Relaxed structures: SrMgAl4

Films of SrMgAl4 with (10-10) faces were cut to different thicknesses. Each has the bulk's composition, and bare surfaces. Indices refer to the conventional cell of the ordered crystal (P6/mmm). The in-plane lattice was held at the bulk's, and all atoms relaxed.

SrMgAl4 (P6/mmm), relaxed in r2SCAN+SOC:
{"group": "P6/mmm", "cell": {"a": 4.612, "c": 7.311}, "sites": [["Al", "4h", "1/3", "2/3", 0.3031], ["Mg", "1b", 0, 0, 0.5], ["Sr", "1a", 0, 0, 0]]}

The (10-10) surface of SrMgAl4 (P6/mmm), 4.0 Å film, relaxed in r2SCAN:
6
Lattice="4.6119 0 0 0 7.3163 0 0 0 15.6751" pbc="T T F"
Al 0 2.383 6.516
Al 0 4.933 6.516
Sr 2.306 0 7.838
Mg 2.306 3.658 7.838
Al 0 2.383 9.159
Al 0 4.933 9.159

The (10-10) surface of SrMgAl4 (P6/mmm), 4.0 Å film, relaxed in PBEsol:
6
Lattice="4.6275 0 0 0 7.0907 0 0 0 15.6751" pbc="T T F"
Al 0 2.262 6.512
Al 0 4.828 6.512
Sr 2.314 0 7.838
Mg 2.314 3.545 7.838
Al 0 2.262 9.163
Al 0 4.828 9.163

The (10-10) surface of SrMgAl4 (P6/mmm), 4.0 Å film, relaxed in r2SCAN+SOC:
6
Lattice="4.6122 0 0 0 7.3107 0 0 0 15.6751" pbc="T T F"
Al 0 2.38 6.516
Al 0 4.931 6.516
Sr 2.306 0 7.838
Mg 2.306 3.655 7.838
Al 0 2.38 9.159
Al 0 4.931 9.159

The (10-10) surface of SrMgAl4 (P6/mmm), 8.0 Å film, relaxed in r2SCAN:
12
Lattice="4.6119 0 0 0 7.3163 0 0 0 19.6877" pbc="T T F"
Al 0 2.365 6.513
Al 0 4.951 6.513
Sr 2.306 0 7.718
Mg 2.306 3.658 7.795
Al 0 2.242 9.156
Al 0 5.074 9.156
Al 2.306 2.242 10.531
Al 2.306 5.074 10.531
Mg 0 3.658 11.893
Sr 0 0 11.969
Al 2.306 2.365 13.175
Al 2.306 4.951 13.175

The (10-10) surface of SrMgAl4 (P6/mmm), 8.0 Å film, relaxed in PBEsol:
12
Lattice="4.6275 0 0 0 7.0907 0 0 0 19.6877" pbc="T T F"
Al 0 2.249 6.512
Al 0 4.842 6.512
Sr 2.314 0 7.73
Mg 2.314 3.545 7.779
Al 0 2.127 9.16
Al 0 4.964 9.16
Al 2.314 2.126 10.528
Al 2.314 4.964 10.528
Mg 0 3.545 11.908
Sr 0 0 11.958
Al 2.314 2.249 13.176
Al 2.314 4.842 13.176

The (10-10) surface of SrMgAl4 (P6/mmm), 8.0 Å film, relaxed in r2SCAN+SOC:
12
Lattice="4.6122 0 0 0 7.3107 0 0 0 19.6877" pbc="T T F"
Al 0 2.363 6.512
Al 0 4.948 6.512
Sr 2.306 0 7.717
Mg 2.306 3.655 7.793
Al 0 2.241 9.156
Al 0 5.07 9.156
Al 2.306 2.241 10.532
Al 2.306 5.07 10.532
Mg 0 3.655 11.895
Sr 0 0 11.97
Al 2.306 2.363 13.175
Al 2.306 4.948 13.175

The (10-10) surface of SrMgAl4 (P6/mmm), 12.0 Å film, relaxed in r2SCAN:
18
Lattice="4.6119 0 0 0 7.3163 0 0 0 23.7004" pbc="T T F"
Al 0 5.225 6.486
Al 0 2.641 6.707
Sr 2.306 0.094 7.745
Mg 2.306 3.78 7.82
Al 0 5.04 9.135
Al 0 2.192 9.253
Al 2.306 2.174 10.529
Al 2.306 5.069 10.513
Sr 0 0 11.85
Mg 0 3.658 11.85
Al 2.306 2.247 13.187
Al 2.306 5.143 13.171
Al 0 5.125 14.447
Al 0 2.276 14.566
Mg 2.306 3.537 15.88
Sr 2.306 7.223 15.956
Al 0 4.675 16.993
Al 0 2.091 17.214

The (10-10) surface of SrMgAl4 (P6/mmm), 12.0 Å film, relaxed in PBEsol:
18
Lattice="4.6275 0 0 0 7.0907 0 0 0 23.7004" pbc="T T F"
Al 0 2.248 6.581
Al 0 4.877 6.567
Sr 2.314 0.006 7.767
Mg 2.314 3.552 7.797
Al 0 2.098 9.204
Al 0 4.986 9.196
Al 2.314 2.098 10.515
Al 2.314 4.989 10.513
Sr 0 0 11.85
Mg 0 3.545 11.85
Al 2.314 2.102 13.187
Al 2.314 4.993 13.185
Al 0 2.105 14.504
Al 0 4.993 14.496
Mg 2.314 3.538 15.903
Sr 2.314 7.085 15.933
Al 0 2.214 17.134
Al 0 4.843 17.119

The (10-10) surface of SrMgAl4 (P6/mmm), 12.0 Å film, relaxed in r2SCAN+SOC:
18
Lattice="4.6122 0 0 0 7.3107 0 0 0 23.7004" pbc="T T F"
Al 0 5.222 6.486
Al 0 2.636 6.706
Sr 2.306 0.094 7.744
Mg 2.306 3.777 7.819
Al 0 5.037 9.134
Al 0 2.189 9.253
Al 2.306 2.172 10.53
Al 2.306 5.066 10.513
Sr 0 0 11.85
Mg 0 3.655 11.85
Al 2.306 2.244 13.187
Al 2.306 5.139 13.171
Al 0 5.121 14.447
Al 0 2.274 14.566
Mg 2.306 3.534 15.882
Sr 2.306 7.216 15.956
Al 0 4.674 16.995
Al 0 2.089 17.215

The (10-10) surface of SrMgAl4 (P6/mmm), 16.1 Å film, relaxed in r2SCAN:
24
Lattice="4.6119 0 0 0 7.3163 0 0 0 27.713" pbc="T T F"
Al 0 4.993 6.648
Al 0 2.38 6.673
Sr 2.306 0.01 7.818
Mg 2.306 3.672 7.861
Al 0 2.202 9.274
Al 0 5.102 9.261
Al 2.306 2.209 10.569
Al 2.306 5.101 10.565
Mg 0 3.657 11.898
Sr 0 7.314 11.869
Al 2.306 2.171 13.215
Al 2.306 5.146 13.211
Al 0 2.17 14.502
Al 0 5.146 14.498
Sr 2.306 0.002 15.844
Mg 2.306 3.659 15.815
Al 0 2.216 17.148
Al 0 5.107 17.144
Al 2.306 5.115 18.439
Al 2.306 2.214 18.452
Mg 0 3.644 19.852
Sr 0 7.307 19.895
Al 2.306 4.936 21.04
Al 2.306 2.323 21.065

The (10-10) surface of SrMgAl4 (P6/mmm), 16.1 Å film, relaxed in PBEsol:
24
Lattice="4.6275 0 0 0 7.0907 0 0 0 27.713" pbc="T T F"
Al 0 2.239 6.665
Al 0 4.876 6.655
Sr 2.314 0.004 7.839
Mg 2.314 3.552 7.862
Al 0 2.084 9.277
Al 0 5.003 9.272
Al 2.314 2.103 10.574
Al 2.314 4.987 10.572
Mg 0 3.545 11.905
Sr 0 7.09 11.867
Al 2.314 2.047 13.217
Al 2.314 5.043 13.216
Al 0 2.047 14.497
Al 0 5.043 14.496
Sr 2.314 0.001 15.846
Mg 2.314 3.546 15.808
Al 0 2.104 17.141
Al 0 4.988 17.139
Al 2.314 2.088 18.441
Al 2.314 5.007 18.436
Mg 0 3.539 19.851
Sr 0 7.086 19.874
Al 2.314 4.852 21.048
Al 2.314 2.215 21.058

The (10-10) surface of SrMgAl4 (P6/mmm), 16.1 Å film, relaxed in r2SCAN+SOC:
24
Lattice="4.6122 0 0 0 7.3107 0 0 0 27.713" pbc="T T F"
Al 0 4.998 6.644
Al 0 2.387 6.676
Sr 2.306 0.012 7.816
Mg 2.306 3.673 7.861
Al 0 2.197 9.275
Al 0 5.096 9.258
Al 2.306 2.207 10.569
Al 2.306 5.096 10.564
Mg 0 3.654 11.897
Sr 0 7.308 11.87
Al 2.306 2.173 13.216
Al 2.306 5.139 13.211
Al 0 2.172 14.502
Al 0 5.138 14.497
Sr 2.306 0.003 15.843
Mg 2.306 3.657 15.816
Al 0 2.215 17.149
Al 0 5.104 17.144
Al 2.306 5.114 18.438
Al 2.306 2.214 18.455
Mg 0 3.637 19.852
Sr 0 7.298 19.897
Al 2.306 4.924 21.037
Al 2.306 2.312 21.069
